Relaxed structures: YAuO2

In YAuO2, one Y atom in 8 was replaced by Al or La. All runs used one cell of 32 atoms, in which the atoms and the lattice relaxed.

YAuO2 (P63/mmc), relaxed in WC (SIESTA):
{"group": "P6_3/mmc", "cell": {"a": 3.527, "c": 12.084}, "sites": [["Au", "2d", "1/3", "2/3", 0.75], ["O", "4f", "1/3", "2/3", 0.582], ["Y", "2a", 0, 0, 0]]}

Al substituting for Y in YAuO2 (P63/mmc), 1 in 8, relaxed in r2SCAN (VASP):
{"group": "P-3m1", "cell": {"a": 6.953, "c": 12.049}, "sites": [["Al", "1a", 0, 0, 0], ["Au", "2d", "1/3", "2/3", 0.7532], ["Au", "6i", 0.1578, 0.3155, 0.2453], ["O", "2d", "1/3", "2/3", 0.5857], ["O", "2d", "1/3", "2/3", 0.922], ["O", "6i", 0.1457, 0.2914, 0.0779], ["O", "6i", 0.167, 0.334, 0.4139], ["Y", "1b", 0, 0, 0.5], ["Y", "3e", 0, 0.5, 0], ["Y", "3f", 0, 0.5, 0.5]]}

Al substituting for Y in YAuO2 (P63/mmc), 1 in 8, relaxed in PBEsol (VASP):
{"group": "P-3m1", "cell": {"a": 6.916, "c": 11.952}, "sites": [["Al", "1a", 0, 0, 0], ["Au", "2d", "1/3", "2/3", 0.7531], ["Au", "6i", 0.1575, 0.315, 0.2456], ["O", "2d", "1/3", "2/3", 0.5856], ["O", "2d", "1/3", "2/3", 0.9218], ["O", "6i", 0.1464, 0.2929, 0.078], ["O", "6i", 0.167, 0.334, 0.414], ["Y", "1b", 0, 0, 0.5], ["Y", "3e", 0, 0.5, 0], ["Y", "3f", 0, 0.5, 0.5]]}

Al substituting for Y in YAuO2 (P63/mmc), 1 in 8, relaxed in WC (SIESTA):
{"group": "P-3m1", "cell": {"a": 6.905, "c": 12.079}, "sites": [["Al", "1a", 0, 0, 0], ["Au", "2d", "1/3", "2/3", 0.7527], ["Au", "6i", 0.1567, 0.3134, 0.2456], ["O", "2d", "1/3", "2/3", 0.5849], ["O", "2d", "1/3", "2/3", 0.9217], ["O", "6i", 0.1474, 0.2948, 0.0778], ["O", "6i", 0.1669, 0.3338, 0.4144], ["Y", "1b", 0, 0, 0.5], ["Y", "3e", 0, 0.5, 0], ["Y", "3f", 0, 0.5, 0.5]]}

La substituting for Y in YAuO2 (P63/mmc), 1 in 8, relaxed in r2SCAN (VASP):
{"group": "P-3m1", "cell": {"a": 7.192, "c": 12.045}, "sites": [["Au", "2d", "1/3", "2/3", 0.7484], ["Au", "6i", 0.1705, 0.341, 0.2515], ["La", "1a", 0, 0, 0], ["O", "2d", "1/3", "2/3", 0.5805], ["O", "2d", "1/3", "2/3", 0.9159], ["O", "6i", 0.1665, 0.333, 0.4191], ["O", "6i", 0.1749, 0.3498, 0.0838], ["Y", "1b", 0, 0, 0.5], ["Y", "3e", 0, 0.5, 0], ["Y", "3f", 0, 0.5, 0.5]]}

La substituting for Y in YAuO2 (P63/mmc), 1 in 8, relaxed in PBEsol (VASP):
{"group": "P-3m1", "cell": {"a": 7.149, "c": 11.935}, "sites": [["Au", "2d", "1/3", "2/3", 0.7485], ["Au", "6i", 0.1706, 0.3413, 0.2515], ["La", "1a", 0, 0, 0], ["O", "2d", "1/3", "2/3", 0.5804], ["O", "2d", "1/3", "2/3", 0.9161], ["O", "6i", 0.1664, 0.3329, 0.4193], ["O", "6i", 0.1748, 0.3495, 0.0837], ["Y", "1b", 0, 0, 0.5], ["Y", "3e", 0, 0.5, 0], ["Y", "3f", 0, 0.5, 0.5]]}

La substituting for Y in YAuO2 (P63/mmc), 1 in 8, relaxed in WC (SIESTA):
{"group": "P-3m1", "cell": {"a": 7.141, "c": 12.055}, "sites": [["Au", "2d", "1/3", "2/3", 0.7485], ["Au", "6i", 0.1717, 0.3434, 0.2517], ["La", "1a", 0, 0, 0], ["O", "2d", "1/3", "2/3", 0.5802], ["O", "2d", "1/3", "2/3", 0.9165], ["O", "6i", 0.1665, 0.333, 0.4197], ["O", "6i", 0.1752, 0.3503, 0.0836], ["Y", "1b", 0, 0, 0.5], ["Y", "3e", 0, 0.5, 0], ["Y", "3f", 0, 0.5, 0.5]]}
